Relaxed structures: HfSn3S4Se4

In HfSn3S4Se4, one S atom in 12 (site 1 of 3) was replaced by Cl, Br or Te. All runs used one cell of 36 atoms, in which the atoms and the lattice relaxed.

HfSn3S4Se4 (P1), relaxed in r2SCAN+D3(BJ):
36
Lattice="-6.117 -3.738 6.4782 6.1235 -3.7392 6.4837 0.002 7.4813 6.4833" pbc="T T T"
Sn -0.054 -1.862 3.24
Sn -0.055 1.864 3.241
Se -1.542 0 4.396
S 1.473 -1.885 5.377
S 1.471 1.887 5.378
Hf -5.842 -3.739 6.509
Hf 0.278 0.001 6.513
Sn -0.034 3.742 6.46
Se 4.569 -1.928 7.514
Se -1.551 -1.81 7.512
Se -1.552 1.813 7.512
Se -1.552 5.67 7.513
Se 1.562 -3.739 8.638
Se -4.559 0.002 8.636
Se 1.561 3.741 8.639
S -4.637 -3.737 8.689
S 1.483 0.002 8.693
Sn -0.051 -1.861 9.721
Sn -0.052 1.866 9.722
S -1.444 -3.737 10.822
S 4.676 0.002 10.826
S -1.445 3.743 10.824
Se -1.54 0.001 10.877
Se 4.58 3.741 10.881
S 1.475 -5.592 11.858
S 1.476 -1.883 11.859
S -4.645 1.857 11.857
S 1.474 1.888 11.86
Sn -0.03 -3.737 12.94
Sn -0.031 3.743 12.942
Hf 0.281 0.002 12.995
Se -1.549 -1.808 13.994
Se -1.549 1.814 13.994
S 1.486 0.004 15.175
Sn -0.048 -1.86 16.203
Sn -0.05 1.867 16.204

HfSn3S4Se4 (P1), relaxed in rVV10:
36
Lattice="-5.9944 -3.8209 6.6186 6.0154 -3.8221 6.638 0.0093 7.6478 6.631" pbc="T T T"
Sn -0.075 -1.901 3.308
Sn -0.076 1.904 3.309
Se -1.558 0 4.531
S 1.503 -1.914 5.507
S 1.501 1.917 5.509
Sn -0.053 3.825 6.611
Hf -5.639 -3.822 6.655
Hf 0.365 0 6.665
Se 4.434 -2.009 7.67
Se -1.571 -1.812 7.661
Se -1.571 1.815 7.661
Se 1.602 -3.821 8.845
Se -4.403 0.003 8.837
Se 1.601 3.826 8.847
S -4.475 -3.819 8.857
S 1.529 0.003 8.868
Sn -0.065 -1.9 9.938
Sn -0.066 1.905 9.939
S -1.476 -3.82 11.073
S 4.528 0.002 11.084
S -1.477 3.826 11.075
Se -1.548 0.001 11.16
Se 4.457 3.824 11.171
S 1.512 -5.728 12.136
S 1.514 -1.913 12.136
S -4.492 1.911 12.127
S 1.511 1.919 12.138
Sn -0.042 -3.82 13.239
Sn -0.043 3.827 13.241
Hf 0.375 0.002 13.294
Se -1.561 -1.81 14.29
Se -1.561 1.817 14.29
Se 4.443 2.012 14.301
S 1.54 0.005 15.497
Sn -0.054 -1.898 16.567
Sn -0.056 1.907 16.568

HfSn3S4Se4 (started in P1), relaxed in HSE06+D3(BJ):
{"group": "Cm", "cell": {"a": 11.772, "b": 7.4, "c": 6.412, "beta": 90.0}, "sites": [["Hf", "2a", 0.0224, 0, 0.0054], ["S", "2a", 0.1255, 0, 0.344], ["S", "2a", 0.3776, 0, 0.6696], ["S", "4b", 0.1249, 0.2531, 0.8284], ["Se", "2a", 0.1311, 0.5, 0.3327], ["Se", "2a", 0.3691, 0.5, 0.6783], ["Se", "4b", 0.3683, 0.2572, 0.1587], ["Sn", "2a", 0.4978, 0, 0.9958], ["Sn", "4b", 0.4952, 0.2509, 0.5]]}

Cl substituting for S (site 1 of 3) in HfSn3S4Se4 (P1), 1 in 12, relaxed in r2SCAN+D3(BJ):
36
Lattice="-6.1919 -3.7467 6.557 6.0947 -3.7303 6.483 -0.032 7.495 6.5304" pbc="T T T"
Sn -0.203 2.012 3.345
Se -1.566 0.009 4.419
S 1.399 -1.887 5.379
S 1.405 1.897 5.378
Sn -0.061 3.759 6.535
Hf 0.229 0.003 6.561
Se 4.591 -1.941 7.517
Se -1.587 -1.807 7.543
Se -1.588 1.818 7.548
Se -1.543 5.722 7.581
Cl -4.644 -3.74 8.619
Se 1.529 -3.721 8.653
Se -4.647 -0.009 8.734
S 1.433 0.004 8.729
Se 1.503 3.765 8.705
Sn -0.092 -5.6 9.772
Sn -0.101 -1.868 9.789
Sn -0.102 1.831 9.789
Sn -0.241 5.492 9.881
S -1.506 -3.75 10.904
S 4.559 0.095 10.916
S -1.579 3.673 10.945
Se 4.529 3.786 10.936
Se -1.616 -0.014 10.963
S 1.416 -5.571 11.933
S 1.405 -1.878 11.962
S -4.747 1.84 11.987
S 1.391 1.903 11.953
Sn -0.103 -3.716 13.024
Hf -5.957 3.766 13.002
Hf 0.176 0.008 13.058
Sn -0.118 3.731 13.055
Se -1.645 -1.805 14.074
Se -1.638 1.811 14.089
S 1.37 0.014 15.264
Sn -0.153 -1.82 16.296

Cl substituting for S (site 1 of 3) in HfSn3S4Se4 (P1), 1 in 12, relaxed in rVV10:
36
Lattice="-6.0978 -3.8323 6.701 5.995 -3.8107 6.6213 -0.0307 7.6616 6.672" pbc="T T T"
Sn -0.246 2.059 3.424
Se -1.608 0.01 4.561
S 1.418 -1.914 5.502
S 1.424 1.927 5.5
Hf 0.302 0.003 6.703
Sn -0.084 3.845 6.687
Se 4.467 -2.024 7.649
Se -1.617 -1.805 7.684
Se -1.615 1.82 7.695
Se -1.565 5.89 7.723
Cl -4.493 -3.823 8.772
Se 1.557 -3.804 8.848
Se -4.524 -0.014 8.936
S 1.476 0.002 8.895
Se 1.539 3.856 8.909
Sn -0.129 -1.908 9.997
Sn -0.111 1.865 9.993
Sn -0.28 5.616 10.104
S -1.555 -3.835 11.14
Se -1.637 -0.01 11.237
S 4.409 0.1 11.155
S -1.623 3.752 11.184
Se 4.41 3.873 11.212
S 1.439 -5.705 12.191
S 1.427 -1.913 12.231
S 1.419 1.936 12.225
S -4.628 1.886 12.252
Sn -0.133 -3.8 13.313
Hf 0.255 0.01 13.341
Hf -5.775 3.847 13.289
Sn -0.149 3.811 13.348
Se -1.678 -1.803 14.346
Se -1.669 1.806 14.367
S 1.404 0.012 15.577
Sn -0.183 -1.852 16.64
Sn -0.153 1.931 16.65

Cl substituting for S (site 1 of 3) in HfSn3S4Se4 (P1), 1 in 12, relaxed in HSE06+D3(BJ):
36
Lattice="-5.9477 -3.7039 6.4927 5.8641 -3.7033 6.4196 -0.0402 7.4093 6.4574" pbc="T T T"
Sn -0.216 1.988 3.307
Se -1.561 0.004 4.384
S 1.407 -1.878 5.31
S 1.402 1.882 5.312
Hf 0.23 -0.002 6.494
Sn -0.057 3.71 6.461
Se 4.355 -1.927 7.434
Se -1.574 -1.795 7.465
Se -1.581 1.796 7.475
Se -1.548 5.649 7.495
Cl -4.422 -3.698 8.56
Se 1.522 -3.693 8.576
Se -4.424 -0.018 8.642
Se 1.487 3.716 8.614
S 1.437 -0.004 8.655
Sn -0.085 -5.548 9.679
Sn -0.098 -1.853 9.689
Sn -0.099 1.805 9.69
Sn -0.248 5.427 9.774
S -1.495 -3.712 10.791
S 4.332 0.087 10.806
S -1.571 3.625 10.835
Se 4.294 3.724 10.817
Se -1.606 -0.02 10.853
S 1.421 -5.514 11.809
S 1.41 -1.878 11.822
S 1.394 1.882 11.823
S -4.508 1.809 11.851
Sn -0.092 -3.687 12.886
Hf 0.176 -0.006 12.928
Hf -5.732 3.717 12.872
Sn -0.105 3.683 12.914
Se -1.633 -1.799 13.932
Se -1.626 1.786 13.944
S 1.379 0.002 15.12
Sn -0.14 -1.815 16.129

Br substituting for S (site 1 of 3) in HfSn3S4Se4 (P1), 1 in 12, relaxed in r2SCAN+D3(BJ):
36
Lattice="-6.2187 -3.7469 6.5702 6.1137 -3.7337 6.4871 -0.0392 7.4976 6.5385" pbc="T T T"
Sn -0.187 1.998 3.352
Se -1.569 0.008 4.434
S 1.402 -1.889 5.404
S 1.401 1.91 5.407
Sn -0.087 3.762 6.545
Hf 0.228 0.008 6.573
Se 4.596 -1.935 7.532
Se -1.585 -1.805 7.553
Se -1.603 1.814 7.561
Se -1.57 5.72 7.601
Br -4.553 -3.744 8.688
Se 1.529 -3.72 8.666
Se -4.675 -0.001 8.749
S 1.424 0.008 8.748
Se 1.485 3.757 8.714
Sn -0.09 -5.596 9.776
Sn -0.103 -1.866 9.802
Sn -0.117 1.835 9.804
Sn -0.232 5.509 9.896
S -1.508 -3.751 10.916
S 4.573 0.081 10.917
Se 4.506 3.786 10.903
Se -1.622 -0.016 10.98
S -1.581 3.684 10.96
S 1.39 -5.586 11.95
S 1.401 -1.885 11.976
S -4.806 1.848 12.006
S 1.385 1.903 11.966
Sn -0.112 -3.723 13.041
Hf -6.078 3.766 12.969
Hf 0.18 0.004 13.071
Sn -0.121 3.735 13.069
Se -1.653 -1.807 14.082
Se -1.637 1.807 14.096
S 1.355 0.01 15.289
Sn -0.17 -1.833 16.31

Br substituting for S (site 1 of 3) in HfSn3S4Se4 (P1), 1 in 12, relaxed in rVV10:
36
Lattice="-6.1259 -3.8316 6.7134 6.0147 -3.8133 6.624 -0.0382 7.6628 6.6791" pbc="T T T"
Sn -0.237 2.045 3.428
Se -1.615 0.01 4.577
S 1.419 -1.916 5.521
S 1.416 1.941 5.524
Hf 0.304 0.008 6.712
Sn -0.116 3.847 6.697
Se 4.472 -2.015 7.66
Se -1.612 -1.801 7.691
Se -1.631 1.813 7.707
Se -1.597 5.887 7.74
Br -4.415 -3.828 8.856
Se 1.56 -3.8 8.856
S 1.468 0.007 8.912
Se 1.513 3.848 8.915
Se -4.554 -0.006 8.953
Sn -0.126 -1.905 10.008
Sn -0.13 1.868 10.006
Sn -0.281 5.631 10.114
S -1.551 -3.836 11.155
S 4.42 0.09 11.155
S -1.63 3.758 11.199
Se 4.391 3.875 11.181
Se -1.642 -0.014 11.254
S 1.419 -5.716 12.208
S 1.427 -1.918 12.242
S 1.415 1.936 12.233
S -4.686 1.889 12.272
Sn -0.139 -3.805 13.331
Hf -5.889 3.847 13.25
Hf 0.262 0.007 13.352
Sn -0.152 3.815 13.358
Se -1.685 -1.802 14.352
Se -1.665 1.799 14.369
S 1.391 0.007 15.599
Sn -0.202 -1.863 16.652
Sn -0.155 1.936 16.66

Br substituting for S (site 1 of 3) in HfSn3S4Se4 (P1), 1 in 12, relaxed in HSE06+D3(BJ):
36
Lattice="-5.9707 -3.7044 6.5037 5.8815 -3.7063 6.4239 -0.0456 7.4112 6.4641" pbc="T T T"
Sn -0.208 1.976 3.313
Se -1.568 0.003 4.401
S 1.409 -1.881 5.33
S 1.397 1.896 5.335
Hf 0.233 0.004 6.503
Sn -0.083 3.714 6.47
Se 4.357 -1.918 7.448
Se -1.567 -1.792 7.473
Se -1.594 1.79 7.486
Se -1.578 5.645 7.513
Br -4.334 -3.702 8.619
Se 1.525 -3.691 8.586
Se 1.468 3.71 8.62
Se -4.447 -0.014 8.658
S 1.431 0.002 8.671
Sn -0.078 -5.545 9.683
Sn -0.095 -1.851 9.7
Sn -0.114 1.808 9.702
Sn -0.246 5.44 9.787
S -1.489 -3.714 10.805
S 4.342 0.078 10.808
S -1.575 3.631 10.849
Se 4.272 3.727 10.782
Se -1.608 -0.024 10.87
S 1.402 -5.531 11.827
S 1.413 -1.885 11.834
S 1.392 1.883 11.832
S -4.56 1.817 11.869
Hf -5.844 3.716 12.839
Sn -0.093 -3.694 12.904
Hf 0.186 -0.011 12.938
Sn -0.106 3.685 12.926
Se -1.635 -1.8 13.938
Se -1.618 1.778 13.949
S 1.37 -0.003 15.142
Sn -0.153 -1.826 16.142

Te substituting for S (site 1 of 3) in HfSn3S4Se4 (P1), 1 in 12, relaxed in r2SCAN+D3(BJ):
36
Lattice="-6.1875 -3.7578 6.5084 6.1936 -3.7535 6.5155 0.0072 7.5152 6.5141" pbc="T T T"
Sn -0.033 -1.884 3.282
Sn -0.032 1.879 3.279
Se -1.536 -0.004 4.439
S 1.482 -1.903 5.469
S 1.466 1.931 5.468
Sn -0.015 -3.749 6.499
Hf 0.277 0.019 6.536
Sn -0.077 3.757 6.517
Se 4.621 -1.914 7.576
Se -1.532 -1.81 7.56
Se -1.576 1.81 7.565
Se -1.586 5.688 7.579
Te -4.356 -3.761 8.706
Se 1.579 -3.751 8.685
Se -4.622 0.04 8.674
S 1.469 -0.004 8.745
Se 1.541 3.712 8.68
Sn -0.032 -5.616 9.754
Sn -0.028 -1.862 9.773
Sn -0.06 1.861 9.772
Se 4.564 3.773 10.831
S -1.417 -3.746 10.889
Se -1.535 -0.006 10.946
S 4.744 -0.01 10.868
S -1.427 3.77 10.886
S 1.435 -5.643 11.908
S 1.497 -1.898 11.915
S -4.782 1.866 11.902
S 1.481 1.894 11.916
Sn -0.02 -3.762 13.017
Hf 0.314 -0.013 13.037
Se -1.541 -1.814 14.042
Se -1.514 1.815 14.046
S 1.466 0.013 15.256
Sn -0.058 -1.879 16.26
Hf 0.078 -0.002 19.406

Te substituting for S (site 1 of 3) in HfSn3S4Se4 (P1), 1 in 12, relaxed in rVV10:
36
Lattice="-6.041 -3.8434 6.6405 6.0881 -3.8419 6.6852 0.025 7.6759 6.6575" pbc="T T T"
Sn -0.061 -1.917 3.351
Sn -0.051 1.905 3.352
Se -1.557 -0.007 4.594
S 1.518 -1.936 5.609
S 1.51 1.955 5.61
Sn -0.016 -3.833 6.65
Hf 0.371 0.021 6.682
Sn -0.094 3.833 6.676
Se 4.502 -2.008 7.749
Se -1.541 -1.819 7.716
Se -1.589 1.809 7.718
Te -4.176 -3.852 8.884
Se 1.639 -3.842 8.897
Se -4.436 0.036 8.87
S 1.52 -0.007 8.923
Se 1.588 3.787 8.886
Sn -0.022 -5.748 9.972
Sn -0.016 -1.904 9.993
Sn -0.059 1.895 9.988
S 4.616 -0.019 11.136
Se 4.446 3.847 11.121
S -1.44 3.855 11.137
S -1.417 -3.84 11.16
Se -1.521 -0.014 11.235
S 1.511 -5.787 12.186
S 1.565 -1.928 12.188
S -4.583 1.901 12.162
S 1.537 1.918 12.195
Hf -5.869 3.824 13.115
Sn 0 -3.856 13.329
Hf 0.432 -0.027 13.335
Se -1.522 -1.828 14.343
Se -1.501 1.808 14.338
Se 4.494 2.014 14.401
S 1.547 0.008 15.581
Sn -0.028 -1.93 16.621

Te substituting for S (site 1 of 3) in HfSn3S4Se4 (P1), 1 in 12, relaxed in HSE06+D3(BJ):
36
Lattice="-5.936 -3.7187 6.4333 5.9438 -3.7155 6.4416 0.0069 7.4288 6.4343" pbc="T T T"
Sn -0.06 -1.868 3.242
Sn -0.051 1.861 3.237
Se -1.546 -0.003 4.388
S 1.479 -1.895 5.389
S 1.468 1.92 5.385
Sn -0.069 3.717 6.436
Hf 0.276 0.021 6.454
Se 4.366 -1.876 7.485
Se -1.52 -1.796 7.467
Se -1.568 1.79 7.473
Se -1.601 5.61 7.487
Te -4.137 -3.727 8.625
Se 1.569 -3.716 8.585
Se -4.378 0.035 8.579
Se 1.521 3.672 8.579
S 1.468 -0.004 8.655
Sn -0.023 -5.563 9.647
Sn -0.025 -1.847 9.659
Sn -0.061 1.838 9.656
S 4.496 -0.009 10.747
Se 4.315 3.729 10.699
S -1.395 -3.714 10.771
Se -1.528 -0.011 10.816
S -1.427 3.714 10.761
S 1.447 -5.587 11.771
S 1.511 -1.891 11.765
S -4.529 1.839 11.761
S 1.482 1.878 11.762
Sn 0.006 -3.727 12.866
Hf 0.317 -0.024 12.886
Sn 0.002 3.716 12.853
Se -1.524 -1.806 13.879
Se -1.498 1.787 13.876
S 1.472 -0.003 15.097
Sn -0.054 -1.866 16.077
Hf 0.064 -0.008 19.189
